Na2Fe2Ge2O7 (Ama2)

The starting structure is that of Na2Zn2Si2O7 (Ama2), with Zn replaced by Fe, and Si replaced by Ge.

VASP relaxed the atoms and the lattice in PBE+U, with PBE PAW potentials (O, Na_pv, Fe_pv, Ge_d), a 520 eV cutoff, Gaussian smearing of 0.05 eV, U = 5.3 eV on Fe d and 2×5×5 k-points along the computed cell's own vectors. r2SCAN was run once at that geometry, with no U, from the same starting spins. The spins are collinear and spin–orbit coupling is left out, so no moment has an orbital part. An atom's moment is the part within a sphere round it, so the atoms' moments needn't add up to the cell's. In a test, such moments on V to Ni lay typically 0.2 to 0.4 μB from measured ordered moments. In a test, a search of spin orders like the one below ended with antiparallel spins for three in four known antiferromagnets, and with parallel ones for seven in eight ferromagnets.

Computing times, on virtual CPUs of a shared server
Method | k-points | Work | Runs | Total CPU time
PBE+U (VASP) | 2×5×5 | 1 cell of 26 atoms, relaxed | 8 | 17 h
r2SCAN (VASP) | 2×5×5 | 1 cell of 26 atoms, fixed geometry | 1 | 1.9 h
A total includes any relaxation, mostly from another method's geometry, and further runs for band edges, spin states, other properties or references, whose cells and meshes can differ.

The PBE+U formation energy is against the pure elements, each relaxed by the same method but with no U on Fe. It includes the fitted corrections of Wang et al. (2021) that the Materials Project uses: −0.687 eV for each O and −2.256 eV for each Fe. In a test on known compounds, such values lay typically 0.05 eV per atom from measured enthalpies, and over 0.18 in one case of ten. It doesn't show whether the crystal is stable against other compounds.

Property | Method and value
Net spin moment of the 26-atom cell | PBE+U gives 0.00 μB, r2SCAN gives 0.00 μB
Formation energy | PBE+U gives −1.959 eV/atom
Volume | PBE+U gives 14.33 Å³ per atom

In PBE+U the state given has antiparallel spins that cancel, and a gap at the computed k-points. Its spins started with sizes of 5 μB on Fe. The crystal was first relaxed from a start with parallel spins, and two other patterns of signs were then tried at that geometry. The lower lay 6 meV per atom of Fe below the first state, so it was relaxed in its turn and is the one given. The first had parallel spins, with a net moment of 16.00 μB for this cell. So small a difference leaves the true order open. The relaxation kept the symmetry of the atoms and their starting spins. Any distortions of under 0.02 Å were then averaged out.

The crystal is orthorhombic (Ama2). Its 26-atom cell in extended XYZ format, in Å:
26
Lattice="14.212 0 0 0 4.9258 2.6617 0 -4.9258 2.6617" pbc="T T T"
O 5.216 0.462 3.696
O 8.996 -0.462 3.696
O 1.89 0.462 3.696
O 12.322 -0.462 3.696
O 6.33 -2.168 3.724
O 7.882 2.168 3.724
O 0.776 -2.168 3.724
O 13.436 2.168 3.724
O 5.333 -1.019 1.171
O 8.879 1.019 1.171
O 1.773 -1.019 1.171
O 12.439 1.019 1.171
O 10.659 1.916 3.352
O 3.553 -1.916 3.352
Na 3.553 -4.551 2.766
Na 10.659 4.551 2.766
Na 7.106 0 5.287
Na 0 0 5.287
Fe 5.905 2.129 2.955
Fe 8.307 -2.129 2.955
Fe 1.201 2.129 2.955
Fe 13.011 -2.129 2.955
Ge 5.134 -1.12 2.911
Ge 9.078 1.12 2.911
Ge 1.972 -1.12 2.911
Ge 12.24 1.12 2.911

Spin moments in μB, in the same order of atoms:
PBE+U: 0.03 −0.03 −0.03 0.03 0.00 0.00 0.00 0.00 0.02 −0.02 −0.02 0.02 0.00 0.00 0.00 0.00 0.00 0.00 3.71 −3.71 −3.71 3.71 0.02 −0.02 −0.02 0.02
r2SCAN: 0.07 −0.07 −0.07 0.07 0.00 0.00 0.00 0.00 0.05 −0.05 −0.05 0.05 0.00 0.00 0.00 0.00 0.00 0.00 3.56 −3.56 −3.56 3.56 0.02 −0.02 −0.02 0.02